Relaxed structures: InTaO4

The amount of Zn in InTaO4 was varied, by putting it in place of one In atom in cells of 48 and 24 atoms. In each cell the atoms and the lattice relaxed.

Zn substituting for In in InTaO4 (P2/c), 12.5% Zn, spin-polarized, relaxed in r2SCAN:
{"group": "C2", "cell": {"a": 13.949, "b": 11.593, "c": 9.651, "beta": 132.42}, "sites": [["In", "2a", 0, 0.9652, 0], ["In", "2b", 0, 0.4633, 0.5], ["In", "2b", 0, 0.9617, 0.5], ["In", "4c", 0.2461, 0.2875, 0.2465], ["In", "4c", 0.2494, 0.2877, 0.7492], ["O", "4c", 0.0735, 0.3153, 0.1938], ["O", "4c", 0.075, 0.8156, 0.1946], ["O", "4c", 0.075, 0.3149, 0.6953], ["O", "4c", 0.0781, 0.8141, 0.6984], ["O", "4c", 0.0902, 0.5715, 0.2319], ["O", "4c", 0.0932, 0.5736, 0.7359], ["O", "4c", 0.0942, 0.0736, 0.2378], ["O", "4c", 0.0943, 0.0724, 0.7356], ["O", "4c", 0.1566, 0.6772, 0.5133], ["O", "4c", 0.1568, 0.1754, 0.0138], ["O", "4c", 0.1575, 0.1758, 0.5156], ["O", "4c", 0.1583, 0.6782, 0.0151], ["O", "4c", 0.1667, 0.4383, 0.0519], ["O", "4c", 0.1744, 0.9337, 0.5545], ["O", "4c", 0.1746, 0.4353, 0.5543], ["O", "4c", 0.1755, 0.9351, 0.0531], ["Ta", "4c", 0.0001, 0.711, 0.7518], ["Ta", "4c", 0.0004, 0.2116, 0.249], ["Ta", "4c", 0.2467, 0.5383, 0.4932], ["Ta", "4c", 0.2479, 0.5378, 0.0015], ["Zn", "2a", 0, 0.4623, 0]]}

Zn substituting for In in InTaO4 (P2/c), 12.5% Zn, spin-polarized, relaxed in PBEsol:
{"group": "C2", "cell": {"a": 13.942, "b": 11.596, "c": 9.643, "beta": 132.46}, "sites": [["In", "2a", 0, 0.9652, 0], ["In", "2b", 0, 0.4632, 0.5], ["In", "2b", 0, 0.9615, 0.5], ["In", "4c", 0.246, 0.2878, 0.2459], ["In", "4c", 0.2495, 0.2879, 0.7493], ["O", "4c", 0.0733, 0.3156, 0.1935], ["O", "4c", 0.0748, 0.8155, 0.1944], ["O", "4c", 0.0748, 0.3148, 0.695], ["O", "4c", 0.0778, 0.8139, 0.6981], ["O", "4c", 0.0898, 0.5718, 0.2315], ["O", "4c", 0.0929, 0.5738, 0.7357], ["O", "4c", 0.0938, 0.0727, 0.7353], ["O", "4c", 0.094, 0.0739, 0.2378], ["O", "4c", 0.1569, 0.175, 0.014], ["O", "4c", 0.1572, 0.677, 0.514], ["O", "4c", 0.1579, 0.1755, 0.5159], ["O", "4c", 0.1588, 0.6778, 0.0153], ["O", "4c", 0.1672, 0.4382, 0.0521], ["O", "4c", 0.1745, 0.9339, 0.5546], ["O", "4c", 0.1747, 0.4354, 0.5544], ["O", "4c", 0.1754, 0.9352, 0.0534], ["Ta", "4c", 0, 0.7104, 0.2485], ["Ta", "4c", 0.0003, 0.2112, 0.2486], ["Ta", "4c", 0.2465, 0.5389, 0.4928], ["Ta", "4c", 0.2478, 0.5377, 0.0017], ["Zn", "2a", 0, 0.4623, 0]]}

Zn substituting for In in InTaO4 (P2/c), 25% Zn, spin-polarized, relaxed in r2SCAN:
24
Lattice="-4.6825 0 -5.1461 4.9187 0 -5.1276 -4.8006 -5.7964 -0.0092" pbc="T T T"
Ta -2.194 -3.911 -8.994
In 0.218 -0.993 -8.914
O -5.743 -5.057 -8.164
O -1.184 -2.32 -8.039
O -3.272 -3.534 -7.364
O 1.333 -0.698 -7.136
Zn -4.653 -4.768 -6.43
Ta -2.292 -1.906 -6.438
O -1.038 -0.698 -5.706
O 3.791 -0.698 -5.589
O -6.034 -3.534 -5.497
O -1.235 -3.492 -5.465
O -3.316 -2.275 -4.791
O 1.48 -2.32 -4.803
O -3.563 -5.057 -4.696
O -8.34 -5.118 -4.648
Ta -2.312 -3.908 -3.857
In 0.077 -0.993 -3.928
O -5.885 -5.118 -3.085
O -1.307 -2.275 -2.923
O -3.388 -3.492 -2.25
O 1.187 -0.698 -2.107
In -4.771 -4.787 -1.293
Ta -2.332 -1.906 -1.277

Zn substituting for In in InTaO4 (P2/c), 25% Zn, spin-polarized, relaxed in PBEsol:
24
Lattice="-4.681 0 -5.1428 4.9082 0 -5.1163 -4.7946 -5.7975 -0.0133" pbc="T T T"
Ta -2.198 -3.903 -8.983
In 0.212 -0.989 -8.898
O -5.74 -5.055 -8.158
O -1.187 -2.324 -8.034
O -3.274 -3.531 -7.353
O 1.323 -0.696 -7.116
Zn -4.653 -4.769 -6.425
Ta -2.296 -1.915 -6.432
O -1.039 -0.696 -5.707
O 3.782 -0.7 -5.577
O -6.031 -3.531 -5.498
O -1.239 -3.489 -5.463
O -3.314 -2.278 -4.783
O 1.471 -2.324 -4.79
O -3.565 -5.055 -4.692
O -8.331 -5.12 -4.649
Ta -2.312 -3.91 -3.854
In 0.072 -0.989 -3.926
O -5.882 -5.12 -3.085
O -1.31 -2.278 -2.925
O -3.385 -3.489 -2.244
O 1.183 -0.7 -2.104
In -4.766 -4.791 -1.296
Ta -2.328 -1.915 -1.275
